Relaxed structures: Cd3HgS4

In Cd3HgS4, one S atom in 16 (site 8 of 8) was replaced by P, Br or Bi. All runs used one cell of 32 atoms, in which the atoms and the lattice relaxed.

Cd3HgS4 (P1), relaxed in r2SCAN:
32
Lattice="-7.6856 2.087 -0.0062 -0.0001 8.3474 -0.0003 -0.9039 -2.0864 -12.7489" pbc="T T T"
S -4.274 2.088 -11.838
S -4.274 6.261 -11.838
S -8.433 2.087 -11.293
S -8.433 6.261 -11.293
Cd -2.035 2.087 -10.615
Cd -2.035 6.261 -10.616
Hg -6.158 2.088 -10.1
Hg -6.158 6.261 -10.1
S -5.975 4.175 -8.617
S -5.975 8.348 -8.617
S -2.418 2.087 -8.101
S -2.418 6.261 -8.101
Cd -3.713 0 -7.436
Cd -3.713 4.174 -7.436
Cd -7.855 4.174 -6.904
Cd -7.855 8.348 -6.904
S -7.683 2.087 -5.455
S -7.683 6.261 -5.455
S -4.126 4.174 -4.925
S -4.126 8.347 -4.925
Cd -5.426 2.087 -4.265
Cd -5.426 6.261 -4.265
Cd -1.871 0 -3.728
Cd -1.871 4.174 -3.728
S -1.719 2.087 -2.282
S -1.719 6.261 -2.283
S -5.803 2.087 -1.748
S -5.803 6.26 -1.748
Hg -7.138 4.174 -1.08
Hg -7.138 8.347 -1.08
Cd -3.566 2.087 -0.527
Cd -3.566 6.261 -0.527

Cd3HgS4 (P1), relaxed in PBEsol:
32
Lattice="-7.6183 2.0676 -0.0086 -0.0002 8.2696 -0.0005 -0.8999 -2.0666 -12.6309" pbc="T T T"
S -4.244 2.069 -11.73
S -4.244 6.204 -11.73
S -8.361 2.068 -11.191
S -8.361 6.202 -11.191
Cd -2.023 2.067 -10.52
Cd -2.024 6.202 -10.521
Hg -6.108 2.069 -10.005
Hg -6.108 6.203 -10.005
S -5.926 4.136 -8.539
S -5.926 8.271 -8.539
S -2.401 2.067 -8.028
S -2.401 6.202 -8.028
Cd -3.685 0 -7.368
Cd -3.685 4.135 -7.368
Cd -7.791 4.136 -6.842
Cd -7.791 8.27 -6.843
S -7.617 2.068 -5.407
S -7.617 6.203 -5.407
S -4.091 4.135 -4.88
S -4.091 8.27 -4.88
Cd -5.381 2.067 -4.227
Cd -5.381 6.202 -4.227
Cd -1.857 0.001 -3.694
Cd -1.858 4.136 -3.695
S -1.698 2.068 -2.261
S -1.699 6.203 -2.261
S -5.752 2.067 -1.733
S -5.752 6.202 -1.733
Hg -7.071 4.135 -1.071
Hg -7.071 8.269 -1.072
Cd -3.531 2.068 -0.526
Cd -3.532 6.203 -0.527

P substituting for S (site 8 of 8) in Cd3HgS4 (P1), 1 in 16, relaxed in r2SCAN:
32
Lattice="-7.7095 2.0605 -0.0203 0.0062 8.265 -0.0035 -0.9303 -2.0616 -12.8253" pbc="T T T"
S -4.31 2.06 -11.861
S -4.285 6.207 -11.85
S -8.473 2.062 -11.421
S -8.417 6.193 -11.415
Cd -2.033 2.092 -10.693
Cd -2.018 6.177 -10.675
Hg -6.246 2.058 -10.178
Hg -6.216 6.211 -10.16
S -5.992 4.127 -8.675
S -6.004 8.273 -8.652
S -2.406 2.067 -8.17
S -2.402 6.197 -8.154
Cd -3.734 0.003 -7.506
Cd -3.733 4.13 -7.5
Cd -7.875 4.135 -6.978
Cd -7.878 8.258 -6.933
S -7.719 2.081 -5.485
S -7.695 6.179 -5.477
S -4.154 4.114 -4.987
S -4.16 8.277 -4.999
Cd -5.477 2.065 -4.263
Cd -5.437 6.195 -4.261
Cd -1.919 -0.017 -3.785
Cd -1.903 4.144 -3.78
S -1.702 2.061 -2.291
P -1.815 6.2 -2.307
S -5.774 2.027 -1.734
S -5.803 6.237 -1.735
Hg -7.099 4.127 -1.16
Hg -7.369 8.275 -1.247
Cd -3.532 2.056 -0.503
Cd -3.554 6.2 -0.491

P substituting for S (site 8 of 8) in Cd3HgS4 (P1), 1 in 16, relaxed in PBEsol:
32
Lattice="-7.6424 2.0429 -0.0147 0.004 8.1864 -0.0023 -0.9131 -2.0435 -12.7013" pbc="T T T"
S -4.27 2.041 -11.745
S -4.252 6.149 -11.736
S -8.392 2.043 -11.302
S -8.34 6.137 -11.3
Cd -2.015 2.071 -10.59
Cd -2.004 6.118 -10.576
Hg -6.179 2.036 -10.074
Hg -6.154 6.152 -10.053
S -5.939 4.087 -8.589
S -5.953 8.194 -8.562
S -2.385 2.047 -8.091
S -2.381 6.138 -8.077
Cd -3.7 0.002 -7.428
Cd -3.699 4.091 -7.423
Cd -7.806 4.096 -6.907
Cd -7.812 8.179 -6.859
S -7.648 2.063 -5.428
S -7.624 6.12 -5.42
S -4.112 4.076 -4.935
S -4.12 8.198 -4.944
Cd -5.426 2.047 -4.22
Cd -5.388 6.136 -4.215
Cd -1.896 -0.02 -3.745
Cd -1.88 4.112 -3.741
S -1.686 2.043 -2.269
P -1.785 6.142 -2.276
S -5.727 2.014 -1.716
S -5.751 6.172 -1.714
Hg -7.274 8.191 -1.215
Hg -7.049 4.089 -1.136
Cd -3.502 2.041 -0.504
Cd -3.516 6.143 -0.493

Br substituting for S (site 8 of 8) in Cd3HgS4 (P1), 1 in 16, relaxed in r2SCAN:
32
Lattice="-7.7518 2.1086 -0.019 -0.001 8.4308 -0.0003 -0.9324 -2.1072 -12.8555" pbc="T T T"
S -4.322 2.071 -11.917
S -4.36 6.351 -11.947
S -8.55 2.105 -11.377
S -8.557 6.331 -11.315
Cd -2.074 2.092 -10.677
Cd -2.111 6.34 -10.704
Hg -6.267 2.081 -10.182
Hg -6.236 6.345 -10.108
S -6.019 4.197 -8.719
S -6.034 8.447 -8.669
S -2.466 6.325 -8.168
S -2.439 2.107 -8.147
Cd -3.75 0.006 -7.526
Cd -3.756 4.211 -7.544
Cd -7.901 4.22 -7.02
Cd -7.959 8.425 -7
S -7.766 2.109 -5.553
S -7.731 6.321 -5.541
S -4.2 4.208 -5.018
S -4.206 8.437 -5.003
Cd -5.51 2.107 -4.346
Cd -5.466 6.321 -4.322
Cd -1.936 0.197 -3.924
Cd -1.929 4.02 -3.941
S -1.742 2.113 -2.305
Br -1.751 6.32 -2.347
S -5.849 2.158 -1.82
S -5.845 6.288 -1.797
Hg -7.203 4.215 -1.049
Hg -6.752 8.454 -0.822
Cd -3.618 2.128 -0.565
Cd -3.763 6.296 -0.349

Br substituting for S (site 8 of 8) in Cd3HgS4 (P1), 1 in 16, relaxed in PBEsol:
32
Lattice="-7.6828 2.0862 -0.0188 -0.0004 8.3433 0.0001 -0.9245 -2.086 -12.7359" pbc="T T T"
S -4.285 2.049 -11.803
S -4.321 6.287 -11.829
S -8.464 2.083 -11.27
S -8.476 6.264 -11.216
Cd -2.055 2.07 -10.58
Cd -2.088 6.276 -10.604
Hg -6.201 2.063 -10.084
Hg -6.181 6.276 -10.025
S -5.971 4.156 -8.637
S -5.984 8.356 -8.592
S -2.42 2.085 -8.075
S -2.446 6.258 -8.094
Cd -3.722 0.005 -7.457
Cd -3.727 4.166 -7.472
Cd -7.839 4.175 -6.951
Cd -7.892 8.336 -6.936
S -7.695 2.084 -5.501
S -7.661 6.256 -5.488
S -4.16 4.164 -4.969
S -4.166 8.349 -4.956
Cd -5.46 2.085 -4.307
Cd -5.417 6.256 -4.283
Cd -1.917 0.193 -3.883
Cd -1.909 3.979 -3.898
S -1.719 2.09 -2.271
Br -1.719 6.255 -2.312
S -5.8 2.136 -1.802
S -5.795 6.22 -1.78
Hg -7.14 4.168 -1.036
Hg -6.713 8.361 -0.831
Cd -3.59 2.105 -0.559
Cd -3.725 6.234 -0.352

Bi substituting for S (site 8 of 8) in Cd3HgS4 (P1), 1 in 16, spin-polarized, relaxed in r2SCAN:
32
Lattice="-7.7562 2.0687 0.0003 0.0107 8.3136 0.0125 -0.9095 -2.0986 -12.9875" pbc="T T T"
S -4.323 1.979 -11.901
S -4.333 6.29 -11.908
S -8.528 2.048 -11.57
S -8.437 6.226 -11.419
Cd -2.01 2.084 -10.796
Cd -2.036 6.209 -10.779
Hg -6.331 1.98 -10.293
Hg -6.232 6.282 -10.147
S -5.979 4.095 -8.832
S -6.038 8.332 -8.662
S -2.377 2.057 -8.263
S -2.411 6.224 -8.237
Cd -3.733 0.003 -7.605
Cd -3.736 4.124 -7.635
Cd -7.839 4.135 -7.13
Cd -7.944 8.278 -6.967
S -7.752 2.099 -5.598
S -7.655 6.154 -5.583
S -4.194 4.094 -5.118
S -4.219 8.333 -5.083
Cd -5.539 2.07 -4.322
Cd -5.405 6.202 -4.293
Cd -1.943 0.136 -3.993
Cd -1.895 3.947 -4.041
S -1.698 2.056 -2.32
Bi -1.879 6.175 -2.28
S -5.738 2.105 -1.78
S -5.8 6.256 -1.753
Hg -7.124 4.164 -1.155
Hg -7.184 8.38 -1.045
Cd -3.528 2.091 -0.51
Cd -3.766 6.229 -0.181

Bi substituting for S (site 8 of 8) in Cd3HgS4 (P1), 1 in 16, spin-polarized, relaxed in PBEsol:
32
Lattice="-7.6826 2.0491 0.0008 0.0111 8.2369 0.0131 -0.9004 -2.0804 -12.8728" pbc="T T T"
S -4.285 1.956 -11.797
S -4.296 6.234 -11.807
S -8.443 2.028 -11.464
S -8.359 6.168 -11.323
Cd -1.994 2.063 -10.703
Cd -2.02 6.153 -10.687
Hg -6.263 1.968 -10.193
Hg -6.171 6.224 -10.06
S -5.925 4.061 -8.754
S -5.983 8.253 -8.584
S -2.357 2.038 -8.193
S -2.389 6.166 -8.168
Cd -3.702 4.086 -7.566
Cd -3.699 0.001 -7.536
Cd -7.769 4.098 -7.064
Cd -7.871 8.198 -6.903
S -7.681 2.079 -5.55
S -7.574 6.096 -5.53
S -4.154 4.052 -5.073
S -4.177 8.258 -5.036
Cd -5.49 2.049 -4.285
Cd -5.343 6.144 -4.25
Cd -1.923 0.138 -3.955
Cd -1.875 3.903 -4.01
S -1.682 2.039 -2.293
Bi -1.852 6.113 -2.264
S -5.697 2.086 -1.766
S -5.744 6.197 -1.735
Hg -7.066 4.127 -1.134
Hg -7.091 8.294 -1.021
Cd -3.503 2.075 -0.514
Cd -3.719 6.17 -0.183
